Relaxed structures: Ba3SrTa2O9

Biaxial strain was applied to Ba3SrTa2O9 in the (11-20) plane. Positive strain is tensile. The atoms and the rest of the lattice relaxed, so that the only stress is the imposed one.

Ba3SrTa2O9 (P-3m1), relaxed in PBEsol (VASP):
{"group": "P-3m1", "cell": {"a": 5.943, "c": 7.575}, "sites": [["Ba", "1a", 0, 0, 0], ["Ba", "2d", "1/3", "2/3", 0.6912], ["O", "3e", 0, 0.5, 0], ["O", "6i", 0.1771, 0.3542, 0.2996], ["Sr", "1b", 0, 0, 0.5], ["Ta", "2d", "1/3", "2/3", 0.1642]]}

Ba3SrTa2O9 (P-3m1), -2% biaxial strain in the (11-20) plane, relaxed in PBEsol (VASP):
{"group": "C2/m", "cell": {"a": 10.087, "b": 6.034, "c": 7.424, "beta": 90.0}, "sites": [["Ba", "2a", 0, 0, 0], ["Ba", "4i", 0.165, 0.5, 0.3225], ["O", "2b", 0, 0.5, 0], ["O", "4e", 0.25, 0.25, 0], ["O", "4i", 0.1737, 0, 0.2979], ["O", "8j", 0.089, 0.2714, 0.6934], ["Sr", "2c", 0, 0, 0.5], ["Ta", "4i", 0.167, 0.5, 0.8371]]}

Ba3SrTa2O9 (P-3m1), -1% biaxial strain in the (11-20) plane, relaxed in PBEsol (VASP):
{"group": "C2/m", "cell": {"a": 10.19, "b": 5.987, "c": 7.5, "beta": 90.0}, "sites": [["Ba", "2a", 0, 0, 0], ["Ba", "4i", 0.1658, 0.5, 0.3159], ["O", "2b", 0, 0.5, 0], ["O", "4e", 0.25, 0.25, 0], ["O", "4i", 0.1756, 0, 0.2991], ["O", "8j", 0.0886, 0.2685, 0.6971], ["Sr", "2c", 0, 0, 0.5], ["Ta", "4i", 0.1668, 0.5, 0.8365]]}

Ba3SrTa2O9 (P-3m1), +1% biaxial strain in the (11-20) plane, relaxed in PBEsol (VASP):
{"group": "C2/m", "cell": {"a": 10.396, "b": 5.902, "c": 7.651, "beta": 90.0}, "sites": [["Ba", "2a", 0, 0, 0], ["Ba", "4i", 0.1673, 0.5, 0.3019], ["O", "2b", 0, 0.5, 0], ["O", "4e", 0.25, 0.25, 0], ["O", "4i", 0.1781, 0, 0.2992], ["O", "8j", 0.0888, 0.2632, 0.7033], ["Sr", "2c", 0, 0, 0.5], ["Ta", "4i", 0.1667, 0.5, 0.8352]]}

Ba3SrTa2O9 (P-3m1), +2% biaxial strain in the (11-20) plane, relaxed in PBEsol (VASP):
{"group": "C2/m", "cell": {"a": 10.499, "b": 5.865, "c": 7.727, "beta": 90.0}, "sites": [["Ba", "2a", 0, 0, 0], ["Ba", "4i", 0.1679, 0.5, 0.2952], ["O", "2b", 0, 0.5, 0], ["O", "4e", 0.25, 0.25, 0], ["O", "4i", 0.1789, 0, 0.2981], ["O", "8j", 0.0893, 0.261, 0.7056], ["Sr", "2c", 0, 0, 0.5], ["Ta", "4i", 0.1668, 0.5, 0.8346]]}

Ba3SrTa2O9 (P-3m1), +2% biaxial strain in the (11-20) plane, other dimensions held, relaxed in PBEsol (VASP):
{"group": "C2/m", "cell": {"a": 10.499, "b": 5.943, "c": 7.727, "beta": 90.0}, "sites": [["Ba", "2a", 0, 0, 0], ["Ba", "4i", 0.1675, 0.5, 0.2932], ["O", "2b", 0, 0.5, 0], ["O", "4e", 0.25, 0.25, 0], ["O", "4i", 0.1784, 0, 0.297], ["O", "8j", 0.0893, 0.2632, 0.7052], ["Sr", "2c", 0, 0, 0.5], ["Ta", "4i", 0.1668, 0.5, 0.834]]}
